Relaxed structures: Nb4MoGe3

One point defect at a time was put into Nb4MoGe3: Mo-on-Ge antisite (next to 2 Ge and 8 Nb); Ge-on-Mo antisite. The perfect cell has 32 atoms. Its lattice was held, and the atoms relaxed.

Nb4MoGe3 (C2/c), relaxed in r2SCAN:
{"group": "C2/c", "cell": {"a": 11.328, "b": 10.116, "c": 5.097, "beta": 116.74}, "sites": [["Ge", "4e", 0, 0, 0.75], ["Ge", "8f", 0.1632, 0.3368, 0.1631], ["Mo", "4e", 0, 0.4999, 0.25], ["Nb", "8f", 0.0775, 0.2238, 0.5776], ["Nb", "8f", 0.2239, 0.0775, 0.224]]}

Nb4MoGe3 (C2/c), relaxed in PBEsol:
{"group": "C2/c", "cell": {"a": 11.251, "b": 10.046, "c": 5.067, "beta": 116.76}, "sites": [["Ge", "4e", 0, 0, 0.75], ["Ge", "8f", 0.1636, 0.3364, 0.1634], ["Mo", "4e", 0, 0.4999, 0.25], ["Nb", "8f", 0.0774, 0.2242, 0.5774], ["Nb", "8f", 0.2242, 0.0774, 0.2243]]}

A neutral Mo-on-Ge antisite (next to 2 Ge and 8 Nb) in Nb4MoGe3 (C2/c), 32-atom cell, relaxed in r2SCAN:
32
Lattice="5.058 5.058 2.5485 5.058 -5.058 2.5485 0 0 -10.1941" pbc="T T T"
Ge 0.011 -0.003 -8.922
Nb 2.269 -0.788 -7.666
Ge 3.41 1.647 -7.678
Nb 4.281 -2.792 -7.645
Mo 5.038 -0.002 -6.376
Nb 5.848 -2.807 -5.124
Ge 3.416 -1.643 -5.096
Nb 7.86 -0.778 -5.097
Nb 2.251 0.788 -5.053
Ge 6.699 1.644 -5.131
Nb 4.275 2.804 -5.13
Mo 5.058 -0.001 -3.823
Mo 5.058 5.044 -3.823
Nb 7.865 0.788 -2.592
Nb 4.268 -2.807 -2.522
Ge 6.7 -1.643 -2.549
Nb 2.256 -0.778 -2.548
Ge 3.417 1.644 -2.514
Nb 5.841 2.804 -2.516
Mo 5.078 -0.002 -1.27
Nb 5.835 -2.792 0
Ge 3.411 -1.642 0.001
Nb 7.847 -0.788 0.02
Nb 2.264 0.785 -0.023
Ge 6.706 1.647 0.032
Nb 4.271 2.789 0.019
Ge 5.058 -5.055 1.274
Mo 5.058 0.004 1.274
Ge 10.105 -0.003 1.276
Ge 6.705 -1.642 2.548
Nb 5.846 2.789 2.53
Nb 7.852 0.785 2.571

A neutral Mo-on-Ge antisite (next to 2 Ge and 8 Nb) in Nb4MoGe3 (C2/c), 32-atom cell, relaxed in PBEsol:
32
Lattice="5.0229 5.0229 2.5333 5.0229 -5.0229 2.5333 0 0 -10.133" pbc="T T T"
Ge 0.009 -0.003 -8.865
Nb 4.252 -2.768 -7.6
Nb 2.255 -0.782 -7.615
Ge 3.385 1.639 -7.63
Mo 5.007 -0.001 -6.337
Nb 5.807 -2.784 -5.088
Ge 3.389 -1.633 -5.067
Nb 7.801 -0.773 -5.067
Ge 6.658 1.635 -5.099
Nb 4.246 2.78 -5.093
Nb 2.239 0.783 -5.03
Mo 5.023 0 -3.8
Mo 5.023 5.012 -3.8
Nb 7.807 0.783 -2.569
Nb 4.239 -2.784 -2.512
Ge 6.657 -1.633 -2.533
Nb 2.245 -0.773 -2.533
Ge 3.388 1.635 -2.501
Nb 5.8 2.78 -2.507
Mo 5.039 -0.001 -1.263
Nb 5.794 -2.768 0
Ge 3.383 -1.635 0.001
Nb 7.791 -0.782 0.015
Nb 2.251 0.778 -0.021
Ge 6.661 1.639 0.031
Nb 4.242 2.768 0.016
Ge 5.023 -5.02 1.267
Mo 5.023 0.003 1.267
Ge 10.037 -0.003 1.265
Ge 6.663 -1.635 2.532
Nb 5.804 2.768 2.517
Nb 7.795 0.778 2.554

A neutral Ge-on-Mo antisite in Nb4MoGe3 (C2/c), 32-atom cell, relaxed in r2SCAN:
32
Lattice="5.058 5.058 2.5485 5.058 -5.058 2.5485 0 0 -10.1941" pbc="T T T"
Nb 4.254 -2.834 -7.664
Nb 2.22 -0.79 -7.664
Ge 3.365 1.672 -7.609
Mo 5.049 -0.002 -6.427
Nb 5.813 -2.797 -5.113
Ge 3.407 -1.639 -5.105
Nb 7.836 -0.769 -5.111
Nb 2.261 0.788 -5.089
Ge 6.685 1.648 -5.115
Nb 4.265 2.801 -5.096
Ge 5.058 -5.053 -3.823
Ge 0.027 -0.005 -3.821
Mo 5.058 -0.002 -3.823
Ge 10.089 -0.005 -3.824
Nb 7.855 0.788 -2.557
Nb 4.303 -2.797 -2.532
Ge 6.709 -1.639 -2.54
Nb 2.28 -0.769 -2.535
Ge 3.431 1.648 -2.531
Nb 5.851 2.801 -2.55
Mo 5.067 -0.002 -1.218
Nb 5.862 -2.834 0.019
Ge 3.398 -1.675 -0.03
Nb 7.896 -0.79 0.018
Nb 2.227 0.77 0.007
Ge 6.751 1.672 -0.037
Nb 4.288 2.815 0.007
Ge 5.058 0.044 1.274
Ge 5.058 5.046 1.274
Nb 7.889 0.77 2.542
Nb 5.828 2.815 2.542
Ge 6.718 -1.675 2.579

A neutral Ge-on-Mo antisite in Nb4MoGe3 (C2/c), 32-atom cell, relaxed in PBEsol:
32
Lattice="5.0229 5.0229 2.5333 5.0229 -5.0229 2.5333 0 0 -10.133" pbc="T T T"
Nb 4.226 -2.811 -7.618
Nb 2.209 -0.782 -7.618
Ge 3.343 1.662 -7.563
Mo 5.014 -0.001 -6.384
Nb 5.774 -2.775 -5.079
Ge 3.38 -1.63 -5.075
Nb 7.781 -0.763 -5.078
Nb 2.249 0.783 -5.06
Ge 6.643 1.64 -5.084
Nb 4.236 2.778 -5.065
Ge 5.023 -5.018 -3.8
Ge 0.027 -0.004 -3.799
Mo 5.023 -0.001 -3.8
Ge 10.019 -0.004 -3.801
Nb 4.272 -2.775 -2.521
Ge 6.666 -1.63 -2.524
Nb 2.265 -0.763 -2.522
Nb 7.797 0.783 -2.54
Ge 3.403 1.64 -2.516
Nb 5.809 2.778 -2.535
Mo 5.032 -0.001 -1.216
Nb 5.82 -2.811 0.019
Ge 3.371 -1.667 -0.037
Nb 7.837 -0.782 0.018
Nb 2.216 0.764 0.007
Ge 6.703 1.662 -0.037
Nb 4.258 2.794 0.006
Ge 5.023 0.028 1.267
Ge 5.023 5.012 1.267
Nb 7.83 0.764 2.526
Nb 5.788 2.794 2.527
Ge 6.675 -1.667 2.57
